Relaxed structures: SnGeH

The hydrogen that caps both faces of a (10-10) film of SnGe was replaced by F or Cl. The film has 12 atoms in its cell. They relaxed, at the in-plane lattice that an earlier step gave it.

A sheet of SnGeH, relaxed in PBE (GPAW):
12
Lattice="4.3631 0 0 0 7.2921 0 0 0 21.2056" pbc="T T F"
H 2.182 3.44 6.268
H 2.182 7.08 6.898
Sn 2.182 3.088 7.969
Ge 2.182 0.433 8.335
Sn 0 4.227 9.308
Ge 0 6.925 9.414
Ge 0 0.367 11.792
Sn 0 3.066 11.898
Ge 2.182 6.859 12.87
Sn 2.182 4.205 13.237
H 2.182 0.212 14.308
H 2.182 3.852 14.937

A sheet of SnGeH, with F for the outermost H, relaxed in PBE (GPAW):
12
Lattice="4.3631 0 0 0 7.2921 0 0 0 21.9434" pbc="T T F"
F 2.182 3.451 6.388
F 2.182 6.764 7.176
Sn 2.182 3.08 8.289
Ge 2.182 0.392 8.705
Sn 0 4.24 9.669
Ge 0 6.916 9.788
Ge 0 0.376 12.156
Sn 0 3.052 12.275
Ge 2.182 6.9 13.238
Sn 2.182 4.212 13.654
F 2.182 0.528 14.767
F 2.182 3.841 15.556

A sheet of SnGeH, with Cl for the outermost H, relaxed in PBE (GPAW):
12
Lattice="4.3631 0 0 0 7.2921 0 0 0 22.8247" pbc="T T F"
Cl 2.182 3.26 6.383
Cl 2.182 6.706 7.191
Sn 2.182 3.067 8.727
Ge 2.182 0.403 9.15
Sn 0 4.236 10.102
Ge 0 6.914 10.229
Ge 0 0.379 12.595
Sn 0 3.056 12.723
Ge 2.182 6.889 13.674
Sn 2.182 4.225 14.098
Cl 2.182 0.586 15.634
Cl 2.182 4.032 16.442
